Relaxed structures: Pd3PtAl3Ge

Biaxial strain was applied to Pd3PtAl3Ge in the (0001) plane. Positive strain is tensile. Indices refer to the conventional cell of the ordered crystal (R3). The atoms and the rest of the lattice relaxed, so that the only stress is the imposed one.

Pd3PtAl3Ge (R3), -0.8% biaxial strain in the (0001) plane, relaxed in PBEsol (VASP):
{"group": "R3", "cell": {"a": 6.857, "c": 8.454}, "sites": [["Al", "9b", 0.0412, 0.2667, 0.1156], ["Ge", "3a", 0, 0, 0.6554], ["Pd", "9b", 0.1034, 0.7004, 0.5497], ["Pt", "3a", 0, 0, 0.3493]]}

Pd3PtAl3Ge (R3), +0.8% biaxial strain in the (0001) plane, relaxed in PBEsol (VASP):
{"group": "R3", "cell": {"a": 6.967, "c": 8.33}, "sites": [["Al", "9b", 0.1081, 0.3998, 0.5505], ["Ge", "3a", 0, 0, 0.3434], ["Pd", "9b", 0.0329, 0.7693, 0.1183], ["Pt", "3a", 0, 0, 0.6499]]}

Pd3PtAl3Ge (R3), +1.6% biaxial strain in the (0001) plane, relaxed in PBEsol (VASP):
{"group": "R3", "cell": {"a": 7.022, "c": 8.274}, "sites": [["Al", "9b", 0.1083, 0.3997, 0.5502], ["Ge", "3a", 0, 0, 0.3426], ["Pd", "9b", 0.0325, 0.7689, 0.1189], ["Pt", "3a", 0, 0, 0.6495]]}

Pd3PtAl3Ge (R3), +1.6% biaxial strain in the (0001) plane, other dimensions held, relaxed in PBEsol (VASP):
{"group": "R3", "cell": {"a": 7.022, "c": 8.389}, "sites": [["Al", "9b", 0.1088, 0.3998, 0.5504], ["Ge", "3a", 0, 0, 0.3432], ["Pd", "9b", 0.0319, 0.769, 0.1186], ["Pt", "3a", 0, 0, 0.6494]]}
